Relaxed structures: GeO2

Biaxial strain was applied to GeO2 in the (10-10) plane. Positive strain is tensile. The atoms and the rest of the lattice relaxed, so that the only stress is the imposed one.

GeO2 (P3221), -2% biaxial strain in the (10-10) plane, relaxed in PBE (VASP):
{"group": "C2", "cell": {"a": 8.959, "b": 4.987, "c": 5.651, "beta": 90.02}, "sites": [["Ge", "2b", 0, 0.552, 0.5], ["Ge", "4c", 0.2272, 0.2256, 0.1694], ["O", "4c", 0.0511, 0.3466, 0.258], ["O", "4c", 0.1464, 0.7642, 0.5926], ["O", "4c", 0.2032, 0.8876, 0.0865]]}

GeO2 (P3221), -1% biaxial strain in the (10-10) plane, relaxed in PBE (VASP):
{"group": "C2", "cell": {"a": 8.883, "b": 5.038, "c": 5.708, "beta": 90.0}, "sites": [["Ge", "2b", 0, 0.5483, 0.5], ["Ge", "4c", 0.2273, 0.2267, 0.168], ["O", "4c", 0.0502, 0.3474, 0.258], ["O", "4c", 0.148, 0.7576, 0.5917], ["O", "4c", 0.2006, 0.8942, 0.0805]]}

GeO2 (P3221), +1% biaxial strain in the (10-10) plane, relaxed in PBE (VASP):
{"group": "C2", "cell": {"a": 8.752, "b": 5.14, "c": 5.824, "beta": 90.01}, "sites": [["Ge", "2a", 0, 0.5411, 0], ["Ge", "4c", 0.2281, 0.2286, 0.6654], ["O", "4c", 0.0492, 0.3481, 0.759], ["O", "4c", 0.1498, 0.7462, 0.0923], ["O", "4c", 0.1974, 0.9065, 0.5699]]}

GeO2 (P3221), +2% biaxial strain in the (10-10) plane, relaxed in PBE (VASP):
{"group": "C2", "cell": {"a": 8.694, "b": 5.191, "c": 5.881, "beta": 90.1}, "sites": [["Ge", "2a", 0, 0.5372, 0], ["Ge", "4c", 0.2284, 0.2298, 0.6643], ["O", "4c", 0.0488, 0.3479, 0.7597], ["O", "4c", 0.1506, 0.7405, 0.0929], ["O", "4c", 0.1961, 0.9131, 0.564]]}

GeO2 (P3221), +2% biaxial strain in the (10-10) plane, other dimensions held, relaxed in PBE (VASP):
{"group": "C2", "cell": {"a": 8.814, "b": 5.191, "c": 5.881, "beta": 90.0}, "sites": [["Ge", "2b", 0, 0.4629, 0.5], ["Ge", "4c", 0.2298, 0.7695, 0.8347], ["O", "4c", 0.0526, 0.6532, 0.7377], ["O", "4c", 0.1477, 0.2594, 0.4043], ["O", "4c", 0.1982, 0.0865, 0.9347]]}
